Relaxed structures: TiWN2

In TiWN2 at 4 GPa, every W atom was replaced by Nb or Mo. Each began in the structure of TiWN2, and the atoms and the lattice relaxed at 4 GPa within its symmetry.

TiNbN2 (P-6m2), at 4 GPa, relaxed in r2SCAN:
{"group": "P-6m2", "cell": {"a": 2.939, "c": 5.329}, "sites": [["N", "2i", "2/3", "1/3", 0.2448], ["Nb", "1d", "1/3", "2/3", 0.5], ["Ti", "1a", 0, 0, 0]]}

TiNbN2 (P-6m2), at 4 GPa, relaxed in PBEsol:
{"group": "P-6m2", "cell": {"a": 2.924, "c": 5.277}, "sites": [["N", "2i", "2/3", "1/3", 0.2448], ["Nb", "1d", "1/3", "2/3", 0.5], ["Ti", "1a", 0, 0, 0]]}

TiMoN2 (P-6m2), at 4 GPa, relaxed in r2SCAN:
{"group": "P-6m2", "cell": {"a": 2.865, "c": 5.396}, "sites": [["Mo", "1d", "1/3", "2/3", 0.5], ["N", "2i", "2/3", "1/3", 0.2526], ["Ti", "1a", 0, 0, 0]]}

TiMoN2 (P-6m2), at 4 GPa, relaxed in PBEsol:
{"group": "P-6m2", "cell": {"a": 2.856, "c": 5.32}, "sites": [["Mo", "1d", "1/3", "2/3", 0.5], ["N", "2i", "2/3", "1/3", 0.2504], ["Ti", "1a", 0, 0, 0]]}
